Relaxed structures: C12H12N2Te2

A uniaxial stress strained C12H12N2Te2 along [001]. Positive strain is tensile. The atoms and the rest of the lattice relaxed, so that the only stress is the imposed one.

C12H12N2Te2 (P-1), relaxed in r2SCAN+D3(BJ):
{"group": "P-1", "cell": {"a": 6.705, "b": 7.49, "c": 7.687, "alpha": 63.63, "beta": 67.51, "gamma": 87.48}, "sites": [["C", "2i", 0.022, 0.6785, 0.6346], ["C", "2i", 0.0624, 0.2136, 0.518], ["C", "2i", 0.073, 0.8378, 0.2725], ["C", "2i", 0.2821, 0.7867, 0.2208], ["C", "2i", 0.2861, 0.1574, 0.458], ["C", "2i", 0.3503, 0.6832, 0.3832], ["H", "2i", 0.0136, 0.919, 0.1499], ["H", "2i", 0.3109, 0.0829, 0.3585], ["H", "2i", 0.3127, 0.0543, 0.5983], ["H", "2i", 0.3897, 0.8263, 0.0582], ["H", "2i", 0.4123, 0.2899, 0.3681], ["H", "2i", 0.4871, 0.3584, 0.6494], ["N", "2i", 0.2222, 0.6282, 0.5871], ["Te", "2i", 0.1728, 0.4147, 0.0385]]}

C12H12N2Te2 (P-1), -1.2% uniaxial strain along [001], relaxed in r2SCAN+D3(BJ):
{"group": "P-1", "cell": {"a": 6.699, "b": 7.48, "c": 7.574, "alpha": 64.66, "beta": 67.98, "gamma": 87.91}, "sites": [["C", "2i", 0.0213, 0.679, 0.6344], ["C", "2i", 0.0628, 0.2133, 0.519], ["C", "2i", 0.0724, 0.8383, 0.2705], ["C", "2i", 0.2811, 0.7871, 0.2187], ["C", "2i", 0.2862, 0.1576, 0.4585], ["C", "2i", 0.3488, 0.6831, 0.3821], ["H", "2i", 0.0132, 0.9192, 0.1473], ["H", "2i", 0.3102, 0.0817, 0.3581], ["H", "2i", 0.3144, 0.0571, 0.5988], ["H", "2i", 0.3885, 0.8269, 0.0554], ["H", "2i", 0.4115, 0.2892, 0.3688], ["H", "2i", 0.4892, 0.3589, 0.6502], ["N", "2i", 0.2209, 0.6284, 0.5868], ["Te", "2i", 0.1723, 0.4134, 0.0374]]}

C12H12N2Te2 (P-1), +1.2% uniaxial strain along [001], relaxed in r2SCAN+D3(BJ):
{"group": "P-1", "cell": {"a": 6.736, "b": 7.463, "c": 7.758, "alpha": 63.14, "beta": 67.11, "gamma": 87.13}, "sites": [["C", "2i", 0.0228, 0.6778, 0.6351], ["C", "2i", 0.0615, 0.2151, 0.5167], ["C", "2i", 0.0739, 0.8362, 0.2745], ["C", "2i", 0.2833, 0.7861, 0.2228], ["C", "2i", 0.2853, 0.1595, 0.4568], ["C", "2i", 0.3517, 0.6839, 0.3843], ["H", "2i", 0.0145, 0.9163, 0.1525], ["H", "2i", 0.3109, 0.0543, 0.5968], ["H", "2i", 0.312, 0.0863, 0.3569], ["H", "2i", 0.391, 0.8256, 0.0608], ["H", "2i", 0.4108, 0.2932, 0.3679], ["H", "2i", 0.4854, 0.3565, 0.6486], ["N", "2i", 0.2233, 0.6287, 0.5875], ["Te", "2i", 0.173, 0.4165, 0.0388]]}

C12H12N2Te2 (P-1), +1.2% uniaxial strain along [001], relaxed in rVV10:
{"group": "P-1", "cell": {"a": 6.676, "b": 7.547, "c": 7.718, "alpha": 63.11, "beta": 67.6, "gamma": 87.72}, "sites": [["C", "2i", 0.0169, 0.6778, 0.634], ["C", "2i", 0.065, 0.2107, 0.5214], ["C", "2i", 0.0733, 0.843, 0.2677], ["C", "2i", 0.2832, 0.79, 0.2173], ["C", "2i", 0.2892, 0.1515, 0.4639], ["C", "2i", 0.35, 0.6835, 0.3818], ["H", "2i", 0.0158, 0.9277, 0.143], ["H", "2i", 0.3118, 0.0437, 0.6066], ["H", "2i", 0.3145, 0.0807, 0.3614], ["H", "2i", 0.3932, 0.8312, 0.0538], ["H", "2i", 0.42, 0.2826, 0.3764], ["H", "2i", 0.4863, 0.3584, 0.6502], ["N", "2i", 0.2188, 0.6266, 0.5873], ["Te", "2i", 0.1814, 0.419, 0.0339]]}

C12H12N2Te2 (P-1), +2.4% uniaxial strain along [001], relaxed in r2SCAN+D3(BJ):
{"group": "P-1", "cell": {"a": 6.741, "b": 7.495, "c": 7.849, "alpha": 62.02, "beta": 66.74, "gamma": 86.77}, "sites": [["C", "2i", 0.0237, 0.6774, 0.6342], ["C", "2i", 0.06, 0.2145, 0.5181], ["C", "2i", 0.076, 0.8367, 0.2736], ["C", "2i", 0.2836, 0.1576, 0.4597], ["C", "2i", 0.2855, 0.7862, 0.2224], ["C", "2i", 0.3536, 0.6842, 0.3839], ["H", "2i", 0.0171, 0.9173, 0.1513], ["H", "2i", 0.3054, 0.0471, 0.6007], ["H", "2i", 0.312, 0.0887, 0.3579], ["H", "2i", 0.3936, 0.8256, 0.0608], ["H", "2i", 0.4108, 0.2909, 0.3731], ["H", "2i", 0.4832, 0.3559, 0.6488], ["N", "2i", 0.2245, 0.6285, 0.587], ["Te", "2i", 0.1736, 0.4184, 0.0399]]}

C12H12N2Te2 (P-1), +2.4% uniaxial strain along [001], relaxed in rVV10:
{"group": "P-1", "cell": {"a": 6.686, "b": 7.548, "c": 7.809, "alpha": 62.28, "beta": 67.21, "gamma": 87.29}, "sites": [["C", "2i", 0.0176, 0.6773, 0.6339], ["C", "2i", 0.0645, 0.2109, 0.521], ["C", "2i", 0.0739, 0.8428, 0.2689], ["C", "2i", 0.2842, 0.7899, 0.2186], ["C", "2i", 0.2889, 0.1516, 0.4639], ["C", "2i", 0.3513, 0.6838, 0.3824], ["H", "2i", 0.0163, 0.9276, 0.1446], ["H", "2i", 0.3096, 0.0401, 0.6066], ["H", "2i", 0.3162, 0.0835, 0.3603], ["H", "2i", 0.3941, 0.831, 0.0557], ["H", "2i", 0.42, 0.2831, 0.3782], ["H", "2i", 0.4844, 0.3577, 0.6499], ["N", "2i", 0.22, 0.6265, 0.5873], ["Te", "2i", 0.1818, 0.4206, 0.035]]}

C12H12N2Te2 (P-1), +2.4% uniaxial strain along [001], other dimensions held, relaxed in r2SCAN+D3(BJ):
{"group": "P-1", "cell": {"a": 6.732, "b": 7.518, "c": 7.85, "alpha": 63.31, "beta": 67.09, "gamma": 87.08}, "sites": [["C", "2i", 0.0233, 0.6768, 0.6375], ["C", "2i", 0.0623, 0.2169, 0.5115], ["C", "2i", 0.0723, 0.8342, 0.282], ["C", "2i", 0.2819, 0.7843, 0.2299], ["C", "2i", 0.2866, 0.1622, 0.4512], ["C", "2i", 0.3513, 0.6828, 0.3885], ["H", "2i", 0.0123, 0.914, 0.1622], ["H", "2i", 0.3126, 0.0573, 0.5888], ["H", "2i", 0.3136, 0.0905, 0.3512], ["H", "2i", 0.389, 0.8234, 0.0698], ["H", "2i", 0.4117, 0.2948, 0.3646], ["H", "2i", 0.4856, 0.3575, 0.6449], ["N", "2i", 0.2239, 0.6281, 0.5895], ["Te", "2i", 0.1722, 0.4165, 0.0403]]}

C12H12N2Te2 (P-1), +2.4% uniaxial strain along [001], other dimensions held, relaxed in rVV10:
{"group": "P-1", "cell": {"a": 6.702, "b": 7.572, "c": 7.81, "alpha": 63.37, "beta": 67.42, "gamma": 87.59}, "sites": [["C", "2i", 0.0178, 0.6769, 0.6363], ["C", "2i", 0.0653, 0.2132, 0.516], ["C", "2i", 0.0719, 0.8399, 0.2754], ["C", "2i", 0.2818, 0.7878, 0.2244], ["C", "2i", 0.2896, 0.1554, 0.4576], ["C", "2i", 0.3495, 0.6827, 0.3858], ["H", "2i", 0.0138, 0.9234, 0.153], ["H", "2i", 0.3131, 0.0486, 0.5978], ["H", "2i", 0.3155, 0.0848, 0.3559], ["H", "2i", 0.391, 0.8284, 0.0627], ["H", "2i", 0.419, 0.2861, 0.3715], ["H", "2i", 0.4869, 0.3587, 0.6469], ["N", "2i", 0.2195, 0.6265, 0.5891], ["Te", "2i", 0.18, 0.419, 0.0353]]}
